PbSbO2F (P21/m)

This crystal was built from CdSbO2F (P21/m) by replacing Cd by Pb.

Method
Our DFT code relaxed the cell in rVV10, with our DFT code's soft PAW datasets, plane waves to 420 eV, Gaussian smearing of 0.02 eV. That geometry also served for the hybrid HSE06 (our DFT code) and the hybrid DD-r2SCANH+SOC (our DFT code).

Computing times, on virtual CPUs of a shared AMD EPYC server
Method | k-points | One run
rVV10 (our DFT code) | 5×6×3 | 28 s on 1 CPU
MS-PBEl (VASP) | 5×6×3 | not given
r2SCAN+rVV10 (VASP) | 5×6×3 | not given
HSE06 (our DFT code) | 3×3×2 | 38 s on 1 CPU
DD-r2SCANH+SOC (our DFT code) | 3×3×2 | 3.9 min on 2 CPUs
HSE06+BSE (VASP) | 5×7×4 | not given
One run is the wall time to compute the 10-atom cell from scratch, at fixed geometry with those k-points, plus any analysis of its bands, orbitals and charges, which differs between methods. One run of DD-r2SCANH+SOC (our DFT code) leaves out the run for its permittivity. The time of a method with +BSE in its name includes its semilocal bands and screening, but not the run whose gap it borrows.

An atom moved by 0.9 Å as the cell relaxed, so its bonds may not be those that it was built with. The cell's proportions changed by 32% as it relaxed. DD-r2SCANH is a dielectric-dependent global hybrid on r2SCAN, whose share of exact exchange is 1/ε∞. By the cell's electronic permittivity in r2SCAN, 1/ε∞ is 22.7%. The geometry comes from the rVV10 functional, which tends to make lattice constants too large, by up to about 3%.

Structure
The crystal is monoclinic (P21/m). Its primitive cell in fractional coordinates:
a, b, c = 6.003, 4.155, 7.464 Å; α, β, γ = 90°, 82.74°, 90°
O 0.9193 0.75 0.0749
O 0.0807 0.25 0.9251
O 0.0136 0.75 0.6589
O 0.9864 0.25 0.3411
F 0.647 0.75 0.4541
F 0.353 0.25 0.5459
Pb 0.2449 0.75 0.3829
Pb 0.7551 0.25 0.6171
Sb 0.1854 0.75 0.8689
Sb 0.8146 0.25 0.1311

Sb has 4 O at 1.98 to 2.20 Å; Pb has 3 F at 2.53 to 2.54 and 3 O at 2.33 to 2.63 Å.

Properties
Property | Method and value
Band gap (eV) | rVV10 gives 2.75, HSE06 gives 3.85, DD-r2SCANH+SOC gives 4.55
Formation energy (eV/atom) | rVV10 gives −1.716
Volume per atom (Å³) | rVV10 gives 18.47
Bulk modulus (GPa) | rVV10 gives 28
Shear modulus (GPa) | rVV10 gives 17

In rVV10 the gap is direct; the valence edge is mainly O p. Local-orbital LDA in the program SIESTA disagrees on the volume per atom, giving 16.33 Å³. Excitons were added by the Bethe-Salpeter equation (HSE06+BSE, in VASP), on r2SCAN bands moved rigidly to the gap of HSE06. The equation's k-mesh and limited bands can put its refractive index 5% off, or 10% near the absorption edge. HSE06's gap is often 1 to 3 eV too narrow in a wide-gap crystal, and about 1 eV in a thin film, which puts the excitons too low by as much, and an index up to 15% too high. In HSE06+BSE, the mean refractive index at 589 nm is 2.38.

Stability
At 0 K, rVV10 finds no imaginary vibration at the zone centre.